Relaxed structures: BaCuBi

One point defect at a time was put into BaCuBi: Cu vacancy; Ba vacancy. The perfect cell has 24 atoms. Its lattice was held, and the atoms relaxed.

BaCuBi (P63/mmc), relaxed in r2SCAN+SOC:
{"group": "P6_3/mmc", "cell": {"a": 4.717, "c": 9.606}, "sites": [["Ba", "2a", 0, 0, 0], ["Bi", "2d", "1/3", "2/3", 0.75], ["Cu", "2c", "1/3", "2/3", 0.25]]}

A neutral Cu vacancy in BaCuBi (P63/mmc), 24-atom cell, relaxed in r2SCAN:
{"group": "P-6m2", "cell": {"a": 9.441, "c": 9.605}, "sites": [["Ba", "2g", 0, 0, 0.2466], ["Ba", "6n", 0.5012, 0.0024, 0.2458], ["Bi", "1c", "1/3", "2/3", 0], ["Bi", "1f", "2/3", "1/3", 0.5], ["Bi", "3j", 0.3334, 0.1667, 0], ["Bi", "3k", 0.1673, 0.3346, 0.5], ["Cu", "1d", "1/3", "2/3", 0.5], ["Cu", "3j", 0.1634, 0.3268, 0], ["Cu", "3k", 0.3332, 0.1666, 0.5]]}

A neutral Cu vacancy in BaCuBi (P63/mmc), 24-atom cell, relaxed in PBEsol:
{"group": "P-6m2", "cell": {"a": 9.337, "c": 9.425}, "sites": [["Ba", "2h", "1/3", "2/3", 0.2462], ["Ba", "6n", 0.3314, 0.1657, 0.2463], ["Bi", "1b", 0, 0, 0.5], ["Bi", "1e", "2/3", "1/3", 0], ["Bi", "3j", 0.1656, 0.3312, 0], ["Bi", "3k", 0.5005, 0.001, 0.5], ["Cu", "1f", "2/3", "1/3", 0.5], ["Cu", "3j", 0.0059, 0.5029, 0], ["Cu", "3k", 0.1667, 0.3334, 0.5]]}

A neutral Cu vacancy in BaCuBi (P63/mmc), 24-atom cell, relaxed in r2SCAN+SOC:
{"group": "P-6m2", "cell": {"a": 9.434, "c": 9.606}, "sites": [["Ba", "2h", "1/3", "2/3", 0.2466], ["Ba", "6n", 0.3313, 0.1657, 0.2463], ["Bi", "1b", 0, 0, 0.5], ["Bi", "1e", "2/3", "1/3", 0], ["Bi", "3j", 0.1663, 0.3326, 0], ["Bi", "3k", 0.5005, 0.0009, 0.5], ["Cu", "1f", "2/3", "1/3", 0.5], ["Cu", "3j", 0.0063, 0.5031, 0], ["Cu", "3k", 0.1667, 0.3333, 0.5]]}

A neutral Ba vacancy in BaCuBi (P63/mmc), 24-atom cell, relaxed in r2SCAN:
{"group": "P-3m1", "cell": {"a": 9.441, "c": 9.605}, "sites": [["Ba", "1b", 0, 0, 0.5], ["Ba", "3e", 0, 0.5, 0], ["Ba", "3f", 0, 0.5, 0.5], ["Bi", "2d", "1/3", "2/3", 0.2492], ["Bi", "6i", 0.1657, 0.3315, 0.7519], ["Cu", "2d", "1/3", "2/3", 0.7446], ["Cu", "6i", 0.1658, 0.3317, 0.2488]]}

A neutral Ba vacancy in BaCuBi (P63/mmc), 24-atom cell, relaxed in PBEsol:
{"group": "P-3m1", "cell": {"a": 9.337, "c": 9.425}, "sites": [["Ba", "1b", 0, 0, 0.5], ["Ba", "3e", 0, 0.5, 0], ["Ba", "3f", 0, 0.5, 0.5], ["Bi", "2d", "1/3", "2/3", 0.2495], ["Bi", "6i", 0.1654, 0.3308, 0.7529], ["Cu", "2d", "1/3", "2/3", 0.746], ["Cu", "6i", 0.1662, 0.3325, 0.2493]]}

A neutral Ba vacancy in BaCuBi (P63/mmc), 24-atom cell, relaxed in r2SCAN+SOC:
{"group": "P-3m1", "cell": {"a": 9.434, "c": 9.606}, "sites": [["Ba", "1b", 0, 0, 0.5], ["Ba", "3e", 0, 0.5, 0], ["Ba", "3f", 0, 0.5, 0.5], ["Bi", "2d", "1/3", "2/3", 0.2489], ["Bi", "6i", 0.1657, 0.3314, 0.7512], ["Cu", "2d", "1/3", "2/3", 0.7442], ["Cu", "6i", 0.166, 0.3319, 0.2497]]}
